Relaxed structures: HfMoO4

One point defect at a time was put into HfMoO4: O vacancy (next to 1 Hf and 2 Mo); Mo vacancy; Hf vacancy. The perfect cell has 24 atoms. Its lattice was held, and the atoms relaxed.

HfMoO4 (Cmmm), spin-polarized, relaxed in r2SCAN+D3(BJ)-ATM:
{"group": "Cmmm", "cell": {"a": 6.689, "b": 6.703, "c": 3.207}, "sites": [["Hf", "2a", 0, 0, 0], ["Mo", "2c", 0, 0.5, 0.5], ["O", "4h", 0.1981, 0, 0.5], ["O", "4i", 0, 0.3119, 0]]}

A neutral O vacancy (next to 1 Hf and 2 Mo) in HfMoO4 (Cmmm), 24-atom cell, spin-polarized, relaxed in r2SCAN:
{"group": "Imm2", "cell": {"a": 6.7, "b": 12.839, "c": 6.714}, "sites": [["Hf", "2a", 0, 0, 0.0018], ["Hf", "2b", 0, 0.5, 0.0071], ["Hf", "4d", 0, 0.2491, 0.001], ["Mo", "4d", 0, 0.1262, 0.4969], ["Mo", "4d", 0, 0.3813, 0.5136], ["O", "2a", 0, 0, 0.3053], ["O", "2a", 0, 0, 0.6846], ["O", "2b", 0, 0.5, 0.3131], ["O", "4d", 0, 0.2438, 0.309], ["O", "4d", 0, 0.2556, 0.6882], ["O", "8e", 0.1981, 0.3768, 0.0003], ["O", "8e", 0.1992, 0.1252, 0.9955]]}

A neutral O vacancy (next to 1 Hf and 2 Mo) in HfMoO4 (Cmmm), 24-atom cell, spin-polarized, relaxed in PBEsol:
{"group": "Imm2", "cell": {"a": 6.681, "b": 12.785, "c": 6.689}, "sites": [["Hf", "2a", 0, 0, 0.9986], ["Hf", "2b", 0, 0.5, 0.9968], ["Hf", "4d", 0, 0.2506, 0.9979], ["Mo", "4d", 0, 0.1184, 0.4898], ["Mo", "4d", 0, 0.3736, 0.5003], ["O", "2a", 0, 0, 0.6888], ["O", "2b", 0, 0.5, 0.3138], ["O", "2b", 0, 0.5, 0.6867], ["O", "4d", 0, 0.2475, 0.3143], ["O", "4d", 0, 0.2518, 0.6901], ["O", "8e", 0.1987, 0.1236, 0.0035], ["O", "8e", 0.1999, 0.3751, 0.0009]]}

A neutral O vacancy (next to 1 Hf and 2 Mo) in HfMoO4 (Cmmm), 24-atom cell, spin-polarized, relaxed in r2SCAN+D3(BJ)-ATM:
{"group": "Imm2", "cell": {"a": 6.689, "b": 12.828, "c": 6.703}, "sites": [["Hf", "2a", 0, 0, 0.9938], ["Hf", "2b", 0, 0.5, 0.9982], ["Hf", "4d", 0, 0.2508, 0.999], ["Mo", "4d", 0, 0.1189, 0.4867], ["Mo", "4d", 0, 0.3738, 0.5029], ["O", "2a", 0, 0, 0.6867], ["O", "2b", 0, 0.5, 0.315], ["O", "2b", 0, 0.5, 0.6939], ["O", "4d", 0, 0.245, 0.3118], ["O", "4d", 0, 0.2557, 0.6909], ["O", "8e", 0.1981, 0.1232, 0.0002], ["O", "8e", 0.1992, 0.3749, 0.0041]]}

A neutral Mo vacancy in HfMoO4 (Cmmm), 24-atom cell, spin-polarized, relaxed in r2SCAN:
{"group": "Immm", "cell": {"a": 6.7, "b": 6.714, "c": 12.839}, "sites": [["Hf", "4i", 0, 0, 0.1254], ["Hf", "4i", 0, 0, 0.385], ["Mo", "2b", 0, 0.5, 0.5], ["Mo", "4j", 0, 0.5, 0.2435], ["O", "4e", 0.1973, 0, 0], ["O", "4f", 0.1917, 0, 0.5], ["O", "8l", 0, 0.2995, 0.1534], ["O", "8l", 0, 0.3165, 0.3733], ["O", "8m", 0.2095, 0, 0.2467]]}

A neutral Mo vacancy in HfMoO4 (Cmmm), 24-atom cell, spin-polarized, relaxed in PBEsol:
{"group": "Immm", "cell": {"a": 6.681, "b": 6.689, "c": 12.785}, "sites": [["Hf", "4i", 0, 0, 0.126], ["Hf", "4i", 0, 0, 0.3849], ["Mo", "2b", 0, 0.5, 0.5], ["Mo", "4j", 0, 0.5, 0.244], ["O", "4e", 0.1999, 0, 0], ["O", "4f", 0.1927, 0, 0.5], ["O", "8l", 0, 0.2986, 0.1531], ["O", "8l", 0, 0.3176, 0.3746], ["O", "8m", 0.2086, 0, 0.2473]]}

A neutral Mo vacancy in HfMoO4 (Cmmm), 24-atom cell, spin-polarized, relaxed in r2SCAN+D3(BJ)-ATM:
{"group": "Immm", "cell": {"a": 6.689, "b": 6.703, "c": 12.828}, "sites": [["Hf", "4i", 0, 0, 0.1254], ["Hf", "4i", 0, 0, 0.385], ["Mo", "2b", 0, 0.5, 0.5], ["Mo", "4j", 0, 0.5, 0.2433], ["O", "4e", 0.1975, 0, 0], ["O", "4f", 0.1921, 0, 0.5], ["O", "8l", 0, 0.2996, 0.1529], ["O", "8l", 0, 0.3165, 0.3732], ["O", "8m", 0.2093, 0, 0.2468]]}

A neutral Hf vacancy in HfMoO4 (Cmmm), 24-atom cell, spin-polarized, relaxed in r2SCAN:
{"group": "Immm", "cell": {"a": 6.7, "b": 6.714, "c": 12.839}, "sites": [["Hf", "2c", 0, 0, 0.5], ["Hf", "4i", 0, 0, 0.2446], ["Mo", "4j", 0, 0.5, 0.1196], ["Mo", "4j", 0, 0.5, 0.3756], ["O", "4g", 0, 0.3277, 0], ["O", "4h", 0, 0.3144, 0.5], ["O", "8l", 0, 0.3081, 0.2395], ["O", "8m", 0.1993, 0, 0.3761], ["O", "8m", 0.2316, 0, 0.143]]}

A neutral Hf vacancy in HfMoO4 (Cmmm), 24-atom cell, spin-polarized, relaxed in PBEsol:
{"group": "Immm", "cell": {"a": 6.681, "b": 6.689, "c": 12.785}, "sites": [["Hf", "2c", 0, 0, 0.5], ["Hf", "4i", 0, 0, 0.2455], ["Mo", "4j", 0, 0.5, 0.1192], ["Mo", "4j", 0, 0.5, 0.3753], ["O", "4g", 0, 0.3259, 0], ["O", "4h", 0, 0.3153, 0.5], ["O", "8l", 0, 0.3089, 0.2392], ["O", "8m", 0.1994, 0, 0.3763], ["O", "8m", 0.231, 0, 0.1433]]}

A neutral Hf vacancy in HfMoO4 (Cmmm), 24-atom cell, spin-polarized, relaxed in r2SCAN+D3(BJ)-ATM:
{"group": "Immm", "cell": {"a": 6.689, "b": 6.703, "c": 12.828}, "sites": [["Hf", "2c", 0, 0, 0.5], ["Hf", "4i", 0, 0, 0.2444], ["Mo", "4j", 0, 0.5, 0.1196], ["Mo", "4j", 0, 0.5, 0.3756], ["O", "4g", 0, 0.3273, 0], ["O", "4h", 0, 0.3142, 0.5], ["O", "8l", 0, 0.3082, 0.2398], ["O", "8m", 0.1994, 0, 0.376], ["O", "8m", 0.231, 0, 0.1424]]}
